Relaxed structures: Fe6PtPdNi4

The amount of Ag in Fe6PtPdNi4 was varied, by putting it in place of one Ni atom (site 1 of 4) in cells of 24 and 12 atoms. In each cell the atoms and the lattice relaxed.

Fe6PtPdNi4 (P4mm), spin-polarized, relaxed in r2SCAN (VASP):
{"group": "P4mm", "cell": {"a": 2.607, "c": 21.395}, "sites": [["Fe", "1a", 0, 0, 0.0117], ["Fe", "1a", 0, 0, 0.1704], ["Fe", "1a", 0, 0, 0.3291], ["Fe", "1a", 0, 0, 0.4881], ["Fe", "1a", 0, 0, 0.6709], ["Fe", "1a", 0, 0, 0.8299], ["Ni", "1b", 0.5, 0.5, 0.0911], ["Ni", "1b", 0.5, 0.5, 0.2498], ["Ni", "1b", 0.5, 0.5, 0.4081], ["Ni", "1b", 0.5, 0.5, 0.7508], ["Pd", "1b", 0.5, 0.5, 0.9209], ["Pt", "1b", 0.5, 0.5, 0.5793]]}

Fe6PtPdNi4 (P4mm), spin-polarized, relaxed in HSE06 (our DFT code):
{"group": "P4mm", "cell": {"a": 2.686, "c": 20.982}, "sites": [["Fe", "1a", 0, 0, 0.0125], ["Fe", "1a", 0, 0, 0.171], ["Fe", "1a", 0, 0, 0.3289], ["Fe", "1a", 0, 0, 0.4877], ["Fe", "1a", 0, 0, 0.67], ["Fe", "1a", 0, 0, 0.8298], ["Ni", "1b", 0.5, 0.5, 0.0952], ["Ni", "1b", 0.5, 0.5, 0.2501], ["Ni", "1b", 0.5, 0.5, 0.4047], ["Ni", "1b", 0.5, 0.5, 0.7503], ["Pd", "1b", 0.5, 0.5, 0.921], ["Pt", "1b", 0.5, 0.5, 0.5789]]}

Ag substituting for Ni (site 1 of 4) in Fe6PtPdNi4 (P4mm), 12.5% Ag, spin-polarized, relaxed in PBEsol (our DFT code):
24
Lattice="-2.5757 2.5757 0 -2.5757 -2.5757 0 2.5757 0 21.6359" pbc="T T T"
Fe -2.576 0 0.061
Fe 0 0 0.061
Ni -1.288 1.288 1.94
Ag -1.288 -1.288 1.959
Fe -2.576 0 3.857
Fe 0 0 3.857
Ni -1.288 -1.288 5.53
Ni -1.288 1.288 5.539
Fe -2.576 0 7.231
Fe 0 0 7.231
Ni -1.288 -1.288 8.924
Ni -1.288 1.288 8.924
Fe -2.576 0 10.612
Fe 0 0 10.612
Pt -1.288 -1.288 12.545
Pt -1.288 1.288 12.543
Fe -2.576 0 14.478
Fe 0 0 14.478
Ni -1.288 -1.288 16.168
Ni -1.288 1.288 16.17
Fe -2.576 0 17.855
Fe 0 0 17.855
Pd -1.288 -1.288 19.782
Pd -1.288 1.288 19.783

Ag substituting for Ni (site 1 of 4) in Fe6PtPdNi4 (P4mm), 12.5% Ag, spin-polarized, relaxed in r2SCAN (VASP):
24
Lattice="-2.6184 2.6184 0 -2.6184 -2.6184 0 2.6184 0 21.7278" pbc="T T T"
Fe -2.618 0 0.057
Fe 0 0 0.057
Ag -1.309 -1.309 1.973
Ni -1.309 1.309 1.958
Fe -2.618 0 3.889
Fe 0 0 3.889
Ni -1.309 -1.309 5.573
Ni -1.309 1.309 5.59
Fe -2.618 0 7.269
Fe 0 0 7.269
Ni -1.309 -1.309 8.955
Ni -1.309 1.309 8.951
Fe -2.618 0 10.654
Fe 0 0 10.654
Pt -1.309 -1.309 12.59
Pt -1.309 1.309 12.594
Fe -2.618 0 14.534
Fe 0 0 14.534
Ni -1.309 -1.309 16.234
Ni -1.309 1.309 16.23
Fe -2.618 0 17.92
Fe 0 0 17.92
Pd -1.309 -1.309 19.853
Pd -1.309 1.309 19.86

Ag substituting for Ni (site 1 of 4) in Fe6PtPdNi4 (P4mm), 25% Ag, spin-polarized, relaxed in PBEsol (our DFT code):
12
Lattice="2.5933 0 0 0 2.5933 0 0 0 21.8478" pbc="T T T"
Ag 1.297 1.297 1.977
Fe 0 0 4.053
Ni 1.297 1.297 5.706
Fe 0 0 7.388
Ni 1.297 1.297 9.066
Fe 0 0 10.744
Pt 1.297 1.297 12.664
Fe 0 0 14.589
Ni 1.297 1.297 16.268
Fe 0 0 17.942
Pd 1.297 1.297 19.86
Fe 0 0 21.754

Ag substituting for Ni (site 1 of 4) in Fe6PtPdNi4 (P4mm), 25% Ag, spin-polarized, relaxed in r2SCAN (VASP):
12
Lattice="2.6339 0 0 0 2.6339 0 0 0 22.0123" pbc="T T T"
Ag 1.317 1.317 1.993
Fe 0 0 4.112
Ni 1.317 1.317 5.79
Fe 0 0 7.462
Ni 1.317 1.317 9.139
Fe 0 0 10.829
Pt 1.317 1.317 12.756
Fe 0 0 14.688
Ni 1.317 1.317 16.375
Fe 0 0 18.059
Pd 1.317 1.317 19.983
Fe 0 0 21.895

Ag substituting for Ni (site 1 of 4) in Fe6PtPdNi4 (P4mm), 25% Ag, spin-polarized, relaxed in HSE06 (our DFT code):
12
Lattice="2.7009 0 0 0 2.7009 0 0 0 21.8618" pbc="T T T"
Ag 1.35 1.35 1.982
Fe 0 0 4.138
Ni 1.35 1.35 5.872
Fe 0 0 7.446
Ni 1.35 1.35 9.021
Fe 0 0 10.762
Pt 1.35 1.35 12.663
Fe 0 0 14.567
Ni 1.35 1.35 16.249
Fe 0 0 17.903
Pd 1.35 1.35 19.798
Fe 0 0 21.701
